Relaxed structures: Fe6CoSi

One point defect at a time was put into Fe6CoSi: Si vacancy; Co vacancy; Fe-on-Co antisite. The perfect cell has 32 atoms. Its lattice was held, and the atoms relaxed.

Fe6CoSi (P4/mmm), spin-polarized, relaxed in r2SCAN:
{"group": "P4/mmm", "cell": {"a": 3.975, "c": 5.776}, "sites": [["Co", "1b", 0, 0, 0.5], ["Fe", "1a", 0, 0, 0], ["Fe", "1d", 0.5, 0.5, 0.5], ["Fe", "4i", 0, 0.5, 0.2548], ["Si", "1c", 0.5, 0.5, 0]]}

A neutral Si vacancy in Fe6CoSi (P4/mmm), 32-atom cell, spin-polarized, relaxed in r2SCAN:
{"group": "I4/mmm", "cell": {"a": 7.951, "c": 11.551}, "sites": [["Co", "8f", 0.25, 0.25, 0.25], ["Fe", "4d", 0, 0.5, 0.25], ["Fe", "4e", 0, 0, 0.2562], ["Fe", "8h", 0.2449, 0.2449, 0.5], ["Fe", "16n", 0, 0.2393, 0.1219], ["Fe", "16n", 0, 0.2526, 0.3714], ["Si", "2b", 0, 0, 0.5], ["Si", "4c", 0, 0.5, 0]]}

A neutral Si vacancy in Fe6CoSi (P4/mmm), 32-atom cell, spin-polarized, relaxed in PBEsol:
{"group": "I4/mmm", "cell": {"a": 7.884, "c": 11.1}, "sites": [["Co", "8f", 0.25, 0.25, 0.25], ["Fe", "4d", 0, 0.5, 0.25], ["Fe", "4e", 0, 0, 0.2457], ["Fe", "8h", 0.2465, 0.2465, 0], ["Fe", "16n", 0, 0.2395, 0.3793], ["Fe", "16n", 0, 0.2526, 0.1264], ["Si", "2a", 0, 0, 0], ["Si", "4c", 0, 0.5, 0]]}

A neutral Co vacancy in Fe6CoSi (P4/mmm), 32-atom cell, spin-polarized, relaxed in r2SCAN:
{"group": "I4/mmm", "cell": {"a": 7.951, "c": 11.551}, "sites": [["Co", "2a", 0, 0, 0], ["Co", "4c", 0, 0.5, 0], ["Fe", "4d", 0, 0.5, 0.25], ["Fe", "4e", 0, 0, 0.2467], ["Fe", "8h", 0.2483, 0.2483, 0], ["Fe", "16n", 0, 0.2424, 0.3805], ["Fe", "16n", 0, 0.2518, 0.1232], ["Si", "8f", 0.25, 0.25, 0.25]]}

A neutral Co vacancy in Fe6CoSi (P4/mmm), 32-atom cell, spin-polarized, relaxed in PBEsol:
{"group": "I4/mmm", "cell": {"a": 7.884, "c": 11.1}, "sites": [["Co", "2b", 0, 0, 0.5], ["Co", "4c", 0, 0.5, 0], ["Fe", "4d", 0, 0.5, 0.25], ["Fe", "4e", 0, 0, 0.2514], ["Fe", "8h", 0.2474, 0.2474, 0.5], ["Fe", "16n", 0, 0.2419, 0.1207], ["Fe", "16n", 0, 0.2514, 0.3742], ["Si", "8f", 0.25, 0.25, 0.25]]}

A neutral Fe-on-Co antisite in Fe6CoSi (P4/mmm), 32-atom cell, spin-polarized, relaxed in r2SCAN:
{"group": "I4/mmm", "cell": {"a": 7.951, "c": 11.551}, "sites": [["Co", "2a", 0, 0, 0], ["Co", "4c", 0, 0.5, 0], ["Fe", "2b", 0, 0, 0.5], ["Fe", "4d", 0, 0.5, 0.25], ["Fe", "4e", 0, 0, 0.2503], ["Fe", "8h", 0.2499, 0.2499, 0.5], ["Fe", "16n", 0, 0.2497, 0.1226], ["Fe", "16n", 0, 0.2509, 0.3765], ["Si", "8f", 0.25, 0.25, 0.25]]}

A neutral Fe-on-Co antisite in Fe6CoSi (P4/mmm), 32-atom cell, spin-polarized, relaxed in PBEsol:
{"group": "I4/mmm", "cell": {"a": 7.884, "c": 11.1}, "sites": [["Co", "2b", 0, 0, 0.5], ["Co", "4c", 0, 0.5, 0], ["Fe", "2a", 0, 0, 0], ["Fe", "4d", 0, 0.5, 0.25], ["Fe", "4e", 0, 0, 0.2501], ["Fe", "8h", 0.2499, 0.2499, 0], ["Fe", "16n", 0, 0.2499, 0.375], ["Fe", "16n", 0, 0.25, 0.1253], ["Si", "8f", 0.25, 0.25, 0.25]]}
